Computed properties of Sc8Te5S3Se2 (P1)

This crystal was derived from Sc4Te4Se (C2/m) by replacing 37.5% of the Te by S in an ordered pattern.

Method
r2SCAN: meta-GGA DFT (VASP), gave the structure
PBEsol: plane-wave DFT (Quantum ESPRESSO), relaxed for itself

Computing times, on virtual CPUs of a shared Intel Xeon server
Method | k-points | One run
r2SCAN (VASP) | 5×5×4 | not given
r2SCAN (GPAW) | 5×5×4 | 1.7 h on 8 CPUs
PBEsol (Quantum ESPRESSO) | 5×5×4 | not given
One run is the wall time to compute the 18-atom cell from scratch, at fixed geometry with those k-points, plus any analysis of its bands, orbitals and charges, which differs between methods.

The formation energy's elemental references include the S8 molecule. The density of states is a broadened average over interpolated bands, and can be 20% or more from the value at the Fermi level itself.

Structure
The crystal is triclinic (P1). Its primitive cell in POSCAR format:
Sc8Te5S3Se2
1.0
-6.5456 1.9583 -0.0257
0.0126 7.8752 0.0191
-1.7285 -1.9918 -8.4703
Sc Se Te S
8 2 5 3
Direct
0.8776 0.9333 0.674
0.8902 0.4722 0.7154
0.0995 0.0531 0.2935
0.0938 0.5472 0.2921
0.3082 0.128 0.9115
0.3019 0.6732 0.9064
0.7041 0.8742 0.1117
0.6965 0.3256 0.0981
0.9978 0.9993 0.994
0.9986 0.5021 0.0024
0.4164 0.7 0.212
0.5863 0.2995 0.7901
0.7804 0.4065 0.4081
0.1975 0.0997 0.6035
0.2149 0.5955 0.5938
0.393 0.1978 0.1901
0.6058 0.8063 0.8241
0.8376 0.8863 0.3793

Stability
At 0 K, the machine-learned potential MACE-MPA-0 finds no imaginary vibration in a supercell of 36 atoms. Its r2SCAN energy of mixing from Sc4Te4Se and Sc4S4Se in the C2/m structure is +47 meV/atom.

Properties
Formation energy (eV/atom): r2SCAN gives −1.701, PBEsol gives −1.537
Volume per atom (Å³): r2SCAN gives 24.23, PBEsol gives 22.93
Density of states within 0.4 eV of E_F (states/eV per atom): r2SCAN gives 0.47, PBEsol gives 0.44

It has no band gap in r2SCAN, and the states at the Fermi level are mainly Sc d.